Relaxed structures: VPd12

In VPd12, one Pd atom in 24 was replaced by Zn or Au. All runs used one cell of 26 atoms, in which the atoms and the lattice relaxed.

Zn substituting for Pd in VPd12 (Im-3), 1 in 24, relaxed in r2SCAN:
26
Lattice="0.0025 -7.3259 0 0 0 7.3122 -7.3506 0.0025 0" pbc="T T T"
Pd -5.085 -5.984 0
Zn -2.339 -5.919 0
Pd -5.093 -1.349 0
Pd -2.252 -1.232 0
V -7.259 -0.049 0
Pd -0.032 -5.103 1.321
Pd -0.007 -2.256 1.335
Pd -5.023 -3.672 1.418
Pd -2.324 -3.664 1.383
Pd -1.336 -7.306 2.219
Pd -6 -0.004 2.245
Pd -3.65 -5.918 2.294
Pd -3.669 -1.424 2.317
Pd -5.926 -5.015 3.656
Pd -1.421 -4.988 3.656
V -3.676 -3.668 3.656
Pd -5.935 -2.335 3.656
Pd -1.436 -2.31 3.656
Pd -3.65 -5.918 5.018
Pd -3.669 -1.424 4.995
Pd -1.336 -7.306 5.093
Pd -6 -0.004 5.068
Pd -5.023 -3.672 5.895
Pd -2.324 -3.664 5.929
Pd -0.032 -5.103 5.991
Pd -0.007 -2.256 5.977

Zn substituting for Pd in VPd12 (Im-3), 1 in 24, relaxed in PBEsol:
26
Lattice="0.0017 -7.265 0 0 0 7.2573 -7.2915 0.0017 0" pbc="T T T"
Pd -5.044 -5.937 0
Zn -2.323 -5.876 0
Pd -5.049 -1.336 0
Pd -2.235 -1.238 0
V -7.213 -0.041 0
Pd -0.027 -5.054 1.314
Pd -0.005 -2.241 1.326
Pd -4.981 -3.641 1.403
Pd -2.304 -3.632 1.374
Pd -1.325 -7.249 2.208
Pd -5.951 -0.003 2.231
Pd -3.625 -5.872 2.28
Pd -3.641 -1.407 2.299
Pd -5.884 -4.971 3.629
Pd -1.408 -4.951 3.629
V -3.645 -3.639 3.629
Pd -5.89 -2.314 3.629
Pd -1.42 -2.291 3.629
Pd -1.325 -7.249 5.05
Pd -3.625 -5.872 4.977
Pd -3.641 -1.407 4.958
Pd -5.951 -0.003 5.026
Pd -0.027 -5.054 5.943
Pd -4.981 -3.641 5.855
Pd -2.304 -3.632 5.883
Pd -0.005 -2.241 5.931

Zn substituting for Pd in VPd12 (Im-3), 1 in 24, relaxed in r2SCAN+SOC:
26
Lattice="0.0013 -7.3256 0 0 0 7.3119 -7.3509 0.0013 0" pbc="T T T"
Pd -5.086 -5.985 0
Zn -2.339 -5.918 0
Pd -5.093 -1.35 0
Pd -2.253 -1.231 0
V -7.26 -0.05 0
Pd -0.032 -5.102 1.32
Pd -0.008 -2.256 1.335
Pd -5.023 -3.673 1.417
Pd -2.323 -3.664 1.383
Pd -1.338 -7.305 2.219
Pd -6.001 -0.005 2.245
Pd -3.651 -5.917 2.294
Pd -3.67 -1.426 2.317
Pd -5.926 -5.017 3.656
Pd -1.421 -4.989 3.656
V -3.676 -3.668 3.656
Pd -5.937 -2.338 3.656
Pd -1.437 -2.309 3.656
Pd -3.651 -5.917 5.018
Pd -3.67 -1.426 4.995
Pd -1.338 -7.305 5.093
Pd -6.001 -0.005 5.067
Pd -5.023 -3.673 5.895
Pd -2.323 -3.664 5.929
Pd -0.032 -5.102 5.992
Pd -0.008 -2.256 5.977

Zn substituting for Pd in VPd12 (Im-3), 1 in 24, relaxed in HSE06:
26
Lattice="0.0059 -7.3321 0 0 0 7.3162 -7.3568 0.0059 0" pbc="T T T"
Pd -5.098 -5.994 0
Zn -2.343 -5.913 0
Pd -5.091 -1.351 0
Pd -2.247 -1.201 0
V -7.21 -0.091 0
Pd -0.039 -5.113 1.31
Pd -0.007 -2.252 1.327
Pd -5.019 -3.679 1.428
Pd -2.337 -3.658 1.387
Pd -1.323 -7.31 2.224
Pd -6.013 -0.003 2.237
Pd -3.652 -5.919 2.306
Pd -3.668 -1.427 2.33
Pd -5.932 -5.012 3.658
Pd -1.426 -4.978 3.658
V -3.69 -3.657 3.658
Pd -5.937 -2.344 3.658
Pd -1.44 -2.321 3.658
Pd -3.652 -5.919 5.01
Pd -3.668 -1.427 4.987
Pd -1.323 -7.31 5.093
Pd -6.013 -0.003 5.079
Pd -5.019 -3.679 5.888
Pd -2.337 -3.658 5.929
Pd -0.039 -5.113 6.006
Pd -0.007 -2.252 5.989

Au substituting for Pd in VPd12 (Im-3), 1 in 24, relaxed in r2SCAN:
26
Lattice="0.0097 -7.3486 0 0 0 7.3546 -7.3599 0.0097 0" pbc="T T T"
Pd -5.12 -5.988 0
Au -2.303 -5.989 0
Pd -2.239 -1.352 0
Pd -5.093 -1.331 0
V -7.302 -0.026 0
Pd 0.006 -5.099 1.347
Pd -7.348 -2.248 1.344
Pd -5.018 -3.662 1.424
Pd -2.327 -3.655 1.44
Pd -3.689 -5.922 2.348
Pd -3.675 -1.414 2.337
Pd -6.017 0.004 2.257
Pd -1.341 -0.003 2.256
Pd -5.939 -5.009 3.677
Pd -1.419 -5.016 3.677
V -3.676 -3.667 3.677
Pd -5.932 -2.326 3.677
Pd -1.416 -2.326 3.677
Pd -3.689 -5.922 5.006
Pd -3.675 -1.414 5.018
Pd -6.017 0.004 5.097
Pd -1.341 -0.003 5.098
Pd -5.018 -3.662 5.931
Pd -2.327 -3.655 5.915
Pd 0.006 -5.099 6.008
Pd -7.348 -2.248 6.011

Au substituting for Pd in VPd12 (Im-3), 1 in 24, relaxed in PBEsol:
26
Lattice="0.0084 -7.288 0 0 0 7.2952 -7.298 0.0084 0" pbc="T T T"
Pd -5.073 -5.94 0
Au -2.282 -5.944 0
Pd -5.048 -1.321 0
Pd -2.226 -1.345 0
V -7.251 -0.021 0
Pd 0.006 -5.052 1.337
Pd -7.287 -2.234 1.334
Pd -4.975 -3.633 1.408
Pd -2.307 -3.626 1.424
Pd -5.966 0.004 2.243
Pd -1.33 -0.004 2.243
Pd -3.658 -5.878 2.328
Pd -3.646 -1.399 2.317
Pd -5.892 -4.968 3.648
Pd -1.404 -4.976 3.648
V -3.646 -3.638 3.648
Pd -5.887 -2.306 3.648
Pd -1.401 -2.308 3.648
Pd -3.658 -5.878 4.967
Pd -3.646 -1.399 4.978
Pd -5.966 0.004 5.053
Pd -1.33 -0.004 5.052
Pd -4.975 -3.633 5.887
Pd -2.307 -3.626 5.872
Pd 0.006 -5.052 5.958
Pd -7.287 -2.234 5.962

Au substituting for Pd in VPd12 (Im-3), 1 in 24, relaxed in r2SCAN+SOC:
26
Lattice="0.0094 -7.3484 0 0 0 7.3531 -7.3582 0.0094 0" pbc="T T T"
Pd -5.114 -5.988 0
Au -2.297 -5.989 0
Pd -5.093 -1.332 0
Pd -2.241 -1.35 0
V -7.303 -0.024 0
Pd 0.006 -5.1 1.346
Pd -7.348 -2.248 1.343
Pd -5.017 -3.662 1.424
Pd -2.327 -3.657 1.437
Pd -3.687 -5.921 2.346
Pd -3.675 -1.416 2.336
Pd -6.016 0.003 2.257
Pd -1.342 -0.001 2.256
Pd -5.936 -5.011 3.677
Pd -1.418 -5.014 3.677
V -3.675 -3.668 3.677
Pd -5.932 -2.328 3.677
Pd -1.417 -2.325 3.677
Pd -3.687 -5.921 5.007
Pd -3.675 -1.416 5.017
Pd -6.016 0.003 5.097
Pd -1.342 -0.001 5.098
Pd -5.017 -3.662 5.929
Pd -2.327 -3.657 5.916
Pd 0.006 -5.1 6.007
Pd -7.348 -2.248 6.01

Au substituting for Pd in VPd12 (Im-3), 1 in 24, relaxed in HSE06:
26
Lattice="0.0147 -7.3527 0 0 0 7.3547 -7.3675 0.0147 0" pbc="T T T"
Pd -5.134 -5.994 0
Au -2.316 -5.992 0
Pd -5.096 -1.322 0
Pd -2.232 -1.334 0
V -7.258 -0.057 0
Pd -0.001 -5.105 1.333
Pd -7.356 -2.239 1.335
Pd -5.014 -3.663 1.431
Pd -2.339 -3.656 1.442
Pd -1.32 -7.348 2.25
Pd -3.671 -1.416 2.346
Pd -6.034 0.006 2.251
Pd -3.69 -5.917 2.356
Pd -5.945 -5 3.677
Pd -1.421 -5.004 3.677
V -3.681 -3.664 3.677
Pd -5.929 -2.334 3.677
Pd -1.418 -2.332 3.677
Pd -3.69 -5.917 4.999
Pd -3.671 -1.416 5.008
Pd -1.32 -7.348 5.104
Pd -6.034 0.006 5.103
Pd -5.014 -3.663 5.924
Pd -2.339 -3.656 5.913
Pd -0.001 -5.105 6.021
Pd -7.356 -2.239 6.019
